Crystal record: Cu2InN (R-3m)

This crystal was built from Mg2InN (R-3m) by replacing Mg by Cu.

The geometry is from r2SCAN (our DFT code, 500 eV cutoff) under symmetry constraints. Values from the hybrid HSE06 (our DFT code) follow a separate relaxation.

Computing times, on virtual CPUs of a shared AMD EPYC server
Method | k-points | One run
r2SCAN (our DFT code) | 13×13×13 | 44 s on 1 CPU
r2SCAN+SOC (our DFT code) | 13×13×13 | 1.8 min on 1 CPU
HSE03 (our DFT code) | 11×11×11 | 32 s on 8 CPUs
HSE06 (our DFT code) | 11×11×11 | 32 s on 8 CPUs
RPA@r2SCAN (VASP) | n/a | not given
One run is the wall time to compute the 4-atom cell from scratch, at fixed geometry with those k-points, plus any analysis of its bands, orbitals and charges, which differs between methods. The RPA's time for a cell covers about twenty starts of its program, on the primitive cell and several k-meshes, which count as one run.

A machine-learned potential finds that this structure, once disturbed, distorts and gains at least 13 meV per atom. The plasma energy is the unscreened one, from the bands' slopes on the Fermi surface, which was sampled on a fine grid of its own, and not on the k-mesh. It is not the plasmon's energy, which is shifted by transitions between bands. Among metals that have been measured, Drude fits to optical data mostly come within 10% of such values for simple and noble metals. They are up to about 40% lower for transition metals and their compounds, and lower still for strongly correlated ones. The mean over directions is a root mean square, and can be far from the value in any one direction: here the values in the basal plane and along c differ by a factor of up to 1.6. The product ρλ of resistivity and mean free path follows from the Fermi surface alone, which was sampled on a fine grid of its own, and not on the k-mesh. It assumes one mean free path λ for all electrons, and gives neither ρ nor λ by itself. The smaller it is, the less resistivity a thin film's or wire's surfaces add. As a guide to real films it is rough: among metals that have been measured, fits to resistivity against thickness match it for some, and are larger for most, at times tenfold. The mean over directions is a harmonic one, and can be far from the value in any one direction: here the values in the basal plane and along c differ by a factor of up to 2.4. HSE06 tends to make a metal's bands too wide and its moments too large, so a GGA is often nearer to measurement.

The crystal is trigonal (R-3m). Its primitive cell in fractional coordinates:
a, b, c = 3.155, 3.155, 6.526 Å; α, β, γ = 90°, 103.99°, 120°
N 0 0.5 0.5
Cu 0.4356 0.2178 0.6534
Cu 0.5644 0.7822 0.3466
In 0 0 0

Method | Formation energy (eV/atom) | Volume per atom (Å³) | Drude plasma energy (mean over directions), in eV | Resistivity times mean free path, ρλ (mean over directions), in 10⁻¹⁶ Ω m²
r2SCAN | 0.514 | 13.50 | 6.68 | 8.8
HSE06 | 0.677 | 13.88 | n/a | n/a

It has no band gap in r2SCAN, and the states at the Fermi level are mainly N p and Cu d. It has none in HSE03 or HSE06 either.

At 0 K, PBEsol in our DFT code finds no imaginary vibration at the zone centre, though the machine-learned potential SevenNet-l3i5 finds it unstable, with imaginary vibration in a supercell of 16 atoms (down to 55i cm⁻¹). In r2SCAN it is unstable against its elements. The RPA's numerical error is about 5 meV per atom in a crystal with a clear gap and 15 in one without, or at times three times that, so it doesn't resolve smaller differences. In RPA@r2SCAN (VASP), at the r2SCAN geometry, this crystal's formation energy from the elements is 0.568 eV/atom.